Computed properties of Fe4Ni2GaGe (P-4m2)

This crystal was modelled from Fe2NiGa (F-43m) by making a 1 + 1 superlattice of Ga and Al (001) planes, then replacing Al by Ge.

VASP relaxed the cell in r2SCAN, with PBE PAW potentials (Fe, Ni, Ga_d, Ge_d), a 500 eV cutoff, Gaussian smearing of 0.1 eV. A copy was also relaxed with PBEsol (VASP) and the machine-learned potential MACE-MPA-0.

Computing times, on virtual CPUs of a shared Intel Xeon server
Method | k-points | One run
r2SCAN (VASP) | 9×9×7 | not given
r2SCAN (GPAW) | 9×9×7 | 4.8 min on 8 CPUs
PBEsol (VASP) | 9×9×7 | not given
r2SCAN-L (VASP) | 9×9×7 | not given
MACE-MPA-0 | n/a | under 1 s on 1 CPU
PBEsol+DMFT (w2dynamics) | 12×12×8 | not given
One run is the wall time to compute the 8-atom cell from scratch, at fixed geometry with those k-points, plus any analysis of its bands, orbitals and charges, which differs between methods. DMFT's k-points and times are for primitive cells, which can have fewer atoms, and one run covers its bands and all the iterations of its loop.

r2SCAN tends to overstate a metal's moments. The density of states is a broadened average over interpolated bands, and can be 20% or more from the value at the Fermi level itself. The spins were started parallel, and another order may lie lower.

data_Fe4Ni2GaGe
_symmetry_space_group_name_H-M 'P-4m2'
_symmetry_Int_Tables_number 115
_cell_length_a 4.052
_cell_length_b 4.052
_cell_length_c 5.718
_cell_angle_alpha 90
_cell_angle_beta 90
_cell_angle_gamma 90
loop_
_atom_site_label
_atom_site_fract_x
_atom_site_fract_y
_atom_site_fract_z
Fe1 0 0.5 0.247
Fe2 0 0 0
Fe3 0.5 0.5 0.5
Ni1 0.5 0 0.2496
Ge1 0.5 0.5 0
Ga1 0 0 0.5

At 0 K, MACE-MPA-0 finds no imaginary vibration in a supercell of 64 atoms.

Formation energy (eV/atom): r2SCAN gives −0.174, PBEsol gives −0.182, MACE-MPA-0 gives −0.121
Spin moment per atom (μB): r2SCAN gives 1.36, PBEsol gives 1.21
Volume per atom (Å³): r2SCAN gives 11.73, PBEsol gives 11.41, MACE-MPA-0 gives 12.08
Bulk modulus (GPa): MACE-MPA-0 gives 172
Density of states at E_F (states/eV per atom): r2SCAN gives 0.37, PBEsol gives 0.76

It has no band gap in r2SCAN, and the states at the Fermi level are mainly Fe d and Ni d. Dynamical mean-field theory (PBEsol+DMFT in w2dynamics; U = 6.6 eV and J = 0.82 eV on Fe d; U = 8.5 eV and J = 0.93 eV on Ni d) describes the paramagnet at 600 K. Such results depend on U and J. The paramagnet is a bad metal, in which d electrons of Fe scatter too strongly to form quasiparticles, so it has no mass enhancement. It has unscreened d moments of up to 2.4 μB.